Relaxed structures: Zr4CuP

One point defect at a time was put into Zr4CuP: Cu vacancy; P-on-Cu antisite; Zr-on-Cu antisite. The perfect cell has 24 atoms. Its lattice was held, and the atoms relaxed.

A neutral Cu vacancy in Zr4CuP (P4/mcc), 24-atom cell, relaxed in r2SCAN:
{"group": "I422", "cell": {"a": 9.188, "c": 10.718}, "sites": [["Cu", "2a", 0, 0, 0], ["Cu", "4e", 0, 0, 0.2409], ["P", "4c", 0, 0.5, 0], ["P", "4d", 0, 0.5, 0.25], ["Zr", "16k", 0.09, 0.2509, 0.6282], ["Zr", "16k", 0.0956, 0.2548, 0.1249]]}

A neutral Cu vacancy in Zr4CuP (P4/mcc), 24-atom cell, relaxed in PBEsol:
{"group": "I422", "cell": {"a": 9.101, "c": 10.565}, "sites": [["Cu", "2a", 0, 0, 0], ["Cu", "4e", 0, 0, 0.2413], ["P", "4c", 0, 0.5, 0], ["P", "4d", 0, 0.5, 0.25], ["Zr", "16k", 0.0898, 0.2515, 0.6277], ["Zr", "16k", 0.0954, 0.2555, 0.1249]]}

A neutral P-on-Cu antisite in Zr4CuP (P4/mcc), 24-atom cell, relaxed in r2SCAN:
{"group": "I422", "cell": {"a": 9.188, "c": 10.718}, "sites": [["Cu", "2a", 0, 0, 0], ["Cu", "4e", 0, 0, 0.2464], ["P", "2b", 0, 0, 0.5], ["P", "4c", 0, 0.5, 0], ["P", "4d", 0, 0.5, 0.25], ["Zr", "16k", 0.0908, 0.2507, 0.6248], ["Zr", "16k", 0.0936, 0.2544, 0.1249]]}

A neutral P-on-Cu antisite in Zr4CuP (P4/mcc), 24-atom cell, relaxed in PBEsol:
{"group": "I422", "cell": {"a": 9.101, "c": 10.565}, "sites": [["Cu", "2a", 0, 0, 0], ["Cu", "4e", 0, 0, 0.2458], ["P", "2b", 0, 0, 0.5], ["P", "4c", 0, 0.5, 0], ["P", "4d", 0, 0.5, 0.25], ["Zr", "16k", 0.0903, 0.2509, 0.6249], ["Zr", "16k", 0.0935, 0.2552, 0.1249]]}

A neutral Zr-on-Cu antisite in Zr4CuP (P4/mcc), 24-atom cell, relaxed in r2SCAN:
{"group": "I422", "cell": {"a": 9.188, "c": 10.718}, "sites": [["Cu", "2a", 0, 0, 0], ["Cu", "4e", 0, 0, 0.2465], ["P", "4c", 0, 0.5, 0], ["P", "4d", 0, 0.5, 0.25], ["Zr", "2b", 0, 0, 0.5], ["Zr", "16k", 0.0894, 0.2524, 0.1279], ["Zr", "16k", 0.097, 0.2622, 0.628]]}

A neutral Zr-on-Cu antisite in Zr4CuP (P4/mcc), 24-atom cell, relaxed in PBEsol:
{"group": "I422", "cell": {"a": 9.101, "c": 10.565}, "sites": [["Cu", "2a", 0, 0, 0], ["Cu", "4e", 0, 0, 0.2455], ["P", "4c", 0, 0.5, 0], ["P", "4d", 0, 0.5, 0.25], ["Zr", "2b", 0, 0, 0.5], ["Zr", "16k", 0.0891, 0.2534, 0.1274], ["Zr", "16k", 0.0966, 0.262, 0.6277]]}
